Mn2Pb3O8 (C2)

The starting structure is that of Pb3V2O8 (C2), with V replaced by Mn.

Method
VASP relaxed the atoms and the lattice in PBE+U, with PBE PAW potentials (O, Mn_pv, Pb_d), a 520 eV cutoff, Gaussian smearing of 0.05 eV, U = 3.9 eV on Mn d and 5×5×3 k-points along the computed cell's own vectors. r2SCAN was run once at that geometry, with no U, from the same starting spins. The spins are collinear and spin–orbit coupling is left out, so no moment has an orbital part. An atom's moment is the part within a sphere round it, so the atoms' moments needn't add up to the cell's. In a test, such moments on V to Ni lay typically 0.2 to 0.4 μB from measured ordered moments. In a test, a search of spin orders like the one below ended with antiparallel spins for three in four known antiferromagnets, and with parallel ones for seven in eight ferromagnets.

Computing times, on virtual CPUs of a shared server
Method | k-points | Work | Runs | Total CPU time
PBE+U (VASP) | 5×5×3 | 1 cell of 13 atoms, relaxed | 6 | 2.6 h
r2SCAN (VASP) | 5×5×3 | 1 cell of 13 atoms, fixed geometry | 1 | 26 min
A total includes any relaxation, mostly from another method's geometry, and further runs for band edges, spin states, other properties or references, whose cells and meshes can differ.

The PBE+U formation energy is against the pure elements, each relaxed by the same method but with no U on Mn. It includes the fitted corrections of Wang et al. (2021) that the Materials Project uses: −0.687 eV for each O and −1.668 eV for each Mn. In a test on known compounds, such values lay typically 0.05 eV per atom from measured enthalpies, and over 0.18 in one case of ten. It doesn't show whether the crystal is stable against other compounds.

Structure
The crystal is monoclinic (C2). Its 13-atom cell in JSON:
{"lattice_angstrom": [[4.7143, -3.2035, 0.0929], [4.7143, 3.2035, 0.0929], [-3.2234, 0.0, 6.8607]], "species": ["O", "O", "O", "O", "O", "O", "O", "O", "Mn", "Mn", "Pb", "Pb", "Pb"], "fractional": [[0.3109, 0.2249, 0.9636], [0.7751, 0.6891, 0.0364], [0.2345, 0.3366, 0.3222], [0.6634, 0.7655, 0.6778], [0.3405, 0.7248, 0.2313], [0.7031, 0.2661, 0.7205], [0.7339, 0.2969, 0.2795], [0.2752, 0.6595, 0.7687], [0.4001, 0.3926, 0.1965], [0.6074, 0.5999, 0.8035], [0.8165, 0.7019, 0.3645], [0.2981, 0.1835, 0.6355], [0.0179, 0.9821, 0.0]]}

Spin moments in μB, in the same order of atoms:
PBE+U: −0.03 −0.03 −0.04 −0.04 −0.02 −0.03 −0.03 −0.02 2.00 2.00 0.02 0.02 0.01
r2SCAN: 0.03 0.03 0.02 0.02 0.04 0.03 0.03 0.04 1.76 1.76 0.02 0.02 0.02

Results
Property | Method and value
Net spin moment of the 13-atom cell | PBE+U gives 4.00 μB, r2SCAN gives 4.00 μB
Formation energy | PBE+U gives −1.497 eV/atom
Volume | PBE+U gives 16.09 Å³ per atom

In PBE+U the state given has parallel spins, and a gap at the computed k-points. Its spins started with sizes of 5 μB on Mn. The crystal was first relaxed from a start with parallel spins, and two other patterns of signs were then tried at that geometry. The first state is the one given. The nearest other had antiparallel spins that cancel, and lay 4 meV per atom of Mn above it. So small a difference leaves the true order open. The relaxation kept the symmetry of the atoms and their starting spins. Any distortions of under 0.02 Å were then averaged out.